Orthorhombic Pb3MgS4 from first principles

This crystal was built from Pb3SnS4 (Pmn21) by replacing Sn by Mg.

Method
The geometry is from HSE06 (VASP, 500 eV cutoff) under symmetry constraints. Values from r2SCAN (VASP) and the machine-learned potential PET-MAD-S 1.6 follow a separate relaxation.

Computing times, on virtual CPUs of a shared Intel Xeon server
Method | k-points | One run
HSE06 (VASP) | 1×2×2 | 5.6 min on 4 CPUs
r2SCAN (VASP) | 2×5×5 | 5 min on 12 CPUs
PET-MAD-S 1.6 | n/a | under 1 s on 1 CPU
One run is the wall time to compute the 16-atom cell from scratch, at fixed geometry with those k-points, plus any analysis of its bands, orbitals and charges, which differs between methods. Semilocal runs correct the energies, forces and stresses of HSE06 (VASP) for a coarse k-mesh, and a single run's time leaves them out.

Spin-orbit coupling is left out of the properties listed below, though the crystal holds Pb. The formation energy's elemental references include the S8 molecule. The HSE06 k-mesh is coarse, which can put its gap about 0.1 eV off.

Structure
The crystal is orthorhombic (Pmn21). Its primitive cell in POSCAR format:
Pb3MgS4
1.0
11.4627 0 0
0 5.9446 0
0 0 5.9291
S Mg Pb
8 2 6
Direct
0 0.2238 0.4766
0.5 0.7762 0.9766
0 0.7787 0.9612
0.5 0.2213 0.4612
0.224 0.7502 0.4893
0.276 0.2498 0.9893
0.776 0.7502 0.4893
0.724 0.2498 0.9893
0 0.8069 0.5373
0.5 0.1931 0.0373
0 0.2432 0.002
0.5 0.7568 0.502
0.2501 0.2515 0.4961
0.2499 0.7485 0.9961
0.7499 0.2515 0.4961
0.7501 0.7485 0.9961

Properties
Property | Method and value
Band gap (eV) | HSE06 gives 1.34, r2SCAN gives 0.88
Formation energy (eV/atom) | HSE06 gives −0.730, r2SCAN gives −0.853, PET-MAD-S 1.6 gives −0.883
Volume per atom (Å³) | HSE06 gives 25.25, r2SCAN gives 25.12, PET-MAD-S 1.6 gives 25.21
Bulk modulus (GPa) | PET-MAD-S 1.6 gives 48

In HSE06 the gap is direct; the valence edge is mainly S p and Pb s. PBEsol in the program VASP disagrees on the band gap, giving 0.37 eV.

Stability
At 0 K, PET-MAD-S 1.6 finds it unstable, with imaginary vibration in a supercell of 64 atoms (down to 34i cm⁻¹).